Relaxed structures: Rh2InSn3

In Rh2InSn3, every In atom was replaced by Si, Ge or Pb. Each began in the structure of Rh2InSn3, and the atoms and the lattice relaxed within its symmetry.

Rh2InSn3 (Fmm2), relaxed in r2SCAN (our DFT code):
{"group": "Fmm2", "cell": {"a": 5.679, "b": 9.199, "c": 9.035}, "sites": [["In", "4a", 0, 0, 0.1633], ["Rh", "8b", 0.25, 0.25, 0.2503], ["Sn", "4a", 0, 0, 0.835], ["Sn", "8c", 0, 0.1629, 0.5006]]}

Rh2Sn3Si (Fmm2), unstable to distortion according to a learned potential, relaxed in PBEsol (our DFT code):
{"group": "Fmm2", "cell": {"a": 5.587, "b": 8.665, "c": 8.945}, "sites": [["Rh", "8b", 0.25, 0.25, 0.2564], ["Si", "4a", 0, 0, 0.3327], ["Sn", "4a", 0, 0, 0.6499], ["Sn", "8c", 0, 0.1624, 0.0023]]}

Rh2Sn3Si (Fmm2), unstable to distortion according to a learned potential, relaxed in BEEF-vdW (VASP):
{"group": "Fmm2", "cell": {"a": 5.701, "b": 8.811, "c": 9.11}, "sites": [["Rh", "8b", 0.25, 0.25, 0.2569], ["Si", "4a", 0, 0, 0.3323], ["Sn", "4a", 0, 0, 0.6488], ["Sn", "8c", 0, 0.1625, 0.0026]]}

Rh2Sn3Ge (Fmm2), unstable to distortion according to a learned potential, relaxed in PBEsol (our DFT code):
{"group": "Fmm2", "cell": {"a": 5.609, "b": 8.819, "c": 8.948}, "sites": [["Ge", "4a", 0, 0, 0.3366], ["Rh", "8b", 0.25, 0.25, 0.2532], ["Sn", "4a", 0, 0, 0.6553], ["Sn", "8c", 0, 0.162, 0.0009]]}

Rh2Sn3Ge (Fmm2), unstable to distortion according to a learned potential, relaxed in BEEF-vdW (VASP):
{"group": "Fmm2", "cell": {"a": 5.73, "b": 9.007, "c": 9.126}, "sites": [["Ge", "4a", 0, 0, 0.3364], ["Rh", "8b", 0.25, 0.25, 0.2531], ["Sn", "4a", 0, 0, 0.6556], ["Sn", "8c", 0, 0.1623, 0.0009]]}

Rh2Sn3Pb (Fmm2), relaxed in BEEF-vdW (VASP):
{"group": "Fmm2", "cell": {"a": 5.851, "b": 9.46, "c": 9.266}, "sites": [["Pb", "4a", 0, 0, 0.1567], ["Rh", "8b", 0.25, 0.25, 0.2558], ["Sn", "4a", 0, 0, 0.8275], ["Sn", "8c", 0, 0.163, 0.5021]]}

Rh2Sn3Ge (Fmm2), held on the lattice of Rh2InSn3, relaxed in r2SCAN (our DFT code):
{"group": "Fmm2", "cell": {"a": 5.679, "b": 9.2, "c": 9.036}, "sites": [["Ge", "4a", 0, 0, 0.1642], ["Rh", "8b", 0.25, 0.25, 0.2479], ["Sn", "4a", 0, 0, 0.8413], ["Sn", "8c", 0, 0.1617, 0.4994]]}

Rh2Sn3Ge (Fmm2), held on the lattice of Rh2InSn3, relaxed in PBEsol (our DFT code):
{"group": "Fmm2", "cell": {"a": 5.623, "b": 9.152, "c": 9.002}, "sites": [["Ge", "4a", 0, 0, 0.1645], ["Rh", "8b", 0.25, 0.25, 0.2476], ["Sn", "4a", 0, 0, 0.8416], ["Sn", "8c", 0, 0.1615, 0.4993]]}

Rh2Sn3Ge (Fmm2), held on the lattice of Rh2InSn3, relaxed in BEEF-vdW (VASP):
{"group": "Fmm2", "cell": {"a": 5.754, "b": 9.351, "c": 9.186}, "sites": [["Ge", "4a", 0, 0, 0.1651], ["Rh", "8b", 0.25, 0.25, 0.2476], ["Sn", "4a", 0, 0, 0.8413], ["Sn", "8c", 0, 0.1618, 0.4993]]}
